Relaxed structures: MgZn5Te6

One point defect at a time was put into MgZn5Te6: Zn vacancy (site 2 of 5); Te vacancy (site 4 of 6); Te vacancy (site 6 of 6). The perfect cell has 24 atoms. Its lattice was held, and the atoms relaxed.

A neutral Zn vacancy (site 2 of 5) in MgZn5Te6 (P1), 24-atom cell, spin-polarized, relaxed in PBEsol (VASP):
23
Lattice="0.0004 4.3184 7.1112 -0.0028 4.3188 -7.1115 -11.2647 -2.1562 -0.0024" pbc="T T T"
Te -2.64 4.341 -6.18
Zn -9.921 4.247 -3.637
Zn -6.357 2.155 -3.544
Zn -2.537 4.32 -3.548
Te -1.209 2.155 -2.786
Te -1.209 6.479 -2.771
Te -5.045 4.311 -2.65
Te -8.776 2.163 -2.514
Zn -5.125 0.066 0.019
Mg -1.121 2.169 0.021
Zn -5.142 4.254 0.009
Zn -8.783 6.488 0.028
Mg -1.167 6.474 0.034
Te -9.729 0.149 0.87
Te -6.478 2.155 0.886
Te -9.76 4.198 0.865
Te -2.661 4.298 0.926
Te -6.277 6.478 0.908
Zn -6.283 2.158 3.514
Zn -9.918 4.394 3.473
Zn -2.541 4.312 3.555
Te -8.774 2.164 4.471
Te -5.042 4.323 4.467

A neutral Zn vacancy (site 2 of 5) in MgZn5Te6 (P1), 24-atom cell, spin-polarized, relaxed in PBE (SIESTA):
23
Lattice="0.0013 4.4439 7.2798 -0.0011 4.4444 -7.2801 -11.5426 -2.2223 -0.0017" pbc="T T T"
Te -2.663 4.467 -6.33
Zn -10.178 4.373 -3.712
Zn -6.508 2.215 -3.624
Zn -2.591 4.446 -3.621
Te -1.246 2.215 -2.839
Te -1.246 6.671 -2.822
Te -5.167 4.434 -2.714
Te -8.999 2.22 -2.591
Zn -5.228 0.074 0.033
Mg -1.163 2.225 0.009
Zn -5.239 4.376 0.023
Zn -9.012 6.669 0.044
Mg -1.209 6.669 0.025
Te -10.01 0.132 0.887
Te -6.618 2.221 0.898
Te -10.038 4.324 0.878
Te -2.677 4.425 0.935
Te -6.424 6.666 0.925
Zn -6.436 2.217 3.597
Zn -2.598 4.437 3.639
Zn -10.174 4.514 3.557
Te -8.995 2.224 4.574
Te -5.163 4.446 4.571

A neutral Te vacancy (site 4 of 6) in MgZn5Te6 (P1), 24-atom cell, relaxed in PBEsol (VASP):
23
Lattice="0.0004 4.3184 7.1112 -0.0028 4.3188 -7.1115 -11.2647 -2.1562 -0.0024" pbc="T T T"
Te -2.977 4.193 -6.284
Zn -2.512 4.249 -3.706
Zn -9.971 4.451 -3.622
Zn -6.295 2.145 -2.926
Te -1.215 2.133 -2.789
Te -1.237 6.421 -2.798
Te -5.012 4.391 -2.714
Te -8.85 2.248 -2.621
Zn -4.785 3.841 -0.187
Zn -5.765 -0.604 0.045
Mg -1.309 1.986 0.028
Mg -1.13 6.607 0.008
Zn -8.841 2.375 0.056
Zn -7.989 6.916 0.063
Te -6.326 2.049 0.828
Te -9.894 0.094 0.869
Te -2.524 4.334 0.921
Te -9.703 4.708 0.865
Zn -6.382 2.262 3.441
Zn -9.941 4.353 3.461
Zn -2.517 4.283 3.562
Te -8.751 2.248 4.514
Te -5.015 4.248 4.489

A neutral Te vacancy (site 4 of 6) in MgZn5Te6 (P1), 24-atom cell, relaxed in PBE (SIESTA):
23
Lattice="0.0013 4.4439 7.2798 -0.0011 4.4444 -7.2801 -11.5426 -2.2223 -0.0017" pbc="T T T"
Te -2.989 4.312 -6.449
Zn -2.576 4.362 -3.799
Zn -10.236 4.581 -3.705
Zn -6.468 2.237 -3.014
Te -1.256 2.194 -2.831
Te -5.151 4.544 -2.78
Te -1.282 6.603 -2.846
Te -9.087 2.309 -2.678
Zn -4.883 3.952 -0.193
Zn -5.898 -0.658 0.035
Mg -1.321 2.056 0.036
Mg -1.148 6.785 0.006
Zn -9.07 2.425 0.082
Zn -8.141 7.106 0.078
Te -6.469 2.1 0.839
Te -10.14 0.073 0.893
Te -2.551 4.45 0.938
Te -9.955 4.821 0.882
Zn -6.574 2.382 3.514
Zn -10.198 4.465 3.54
Zn -2.565 4.407 3.658
Te -8.987 2.308 4.625
Te -5.147 4.402 4.577

A neutral Te vacancy (site 6 of 6) in MgZn5Te6 (P1), 24-atom cell, relaxed in PBEsol (VASP):
23
Lattice="0.0004 4.3184 7.1112 -0.0028 4.3188 -7.1115 -11.2647 -2.1562 -0.0024" pbc="T T T"
Zn -6.224 2.127 -3.615
Zn -9.941 4.309 -3.625
Te -1.237 2.076 -2.797
Zn -2.527 4.323 -2.849
Te -1.237 6.572 -2.773
Te -8.727 2.158 -2.672
Te -5.098 4.334 -2.629
Mg -1.651 1.709 0.021
Zn -8.763 2.116 0.005
Zn -8.655 6.531 0.002
Mg -1.561 6.868 0.048
Zn -4.239 0.006 0.063
Zn -5.168 4.322 0.062
Te -2.604 4.305 0.744
Te -10.112 -0.053 0.845
Te -6.185 2.032 0.842
Te -10.005 4.37 0.834
Te -6.119 6.629 0.861
Zn -2.634 4.32 3.359
Zn -6.235 2.213 3.472
Zn -9.934 4.332 3.476
Te -8.725 2.167 4.422
Te -4.983 4.322 4.487

A neutral Te vacancy (site 6 of 6) in MgZn5Te6 (P1), 24-atom cell, relaxed in PBE (SIESTA):
23
Lattice="0.0013 4.4439 7.2798 -0.0011 4.4444 -7.2801 -11.5426 -2.2223 -0.0017" pbc="T T T"
Zn -6.371 2.186 -3.7
Zn -10.181 4.432 -3.708
Te -1.285 2.137 -2.862
Zn -2.611 4.449 -2.908
Te -1.281 6.76 -2.841
Te -8.945 2.216 -2.738
Te -5.241 4.465 -2.675
Mg -1.687 1.757 -0.007
Zn -8.976 2.18 0.017
Zn -8.867 6.729 0.026
Mg -1.595 7.043 0.014
Zn -4.216 -0.01 0.06
Zn -5.295 4.443 0.104
Te -2.645 4.42 0.751
Te -10.278 4.506 0.844
Te -10.383 -0.054 0.864
Te -6.323 2.08 0.861
Te -6.249 6.828 0.884
Zn -2.721 4.446 3.437
Zn -6.399 2.285 3.549
Zn -10.183 4.458 3.555
Te -8.953 2.233 4.53
Te -5.115 4.445 4.6
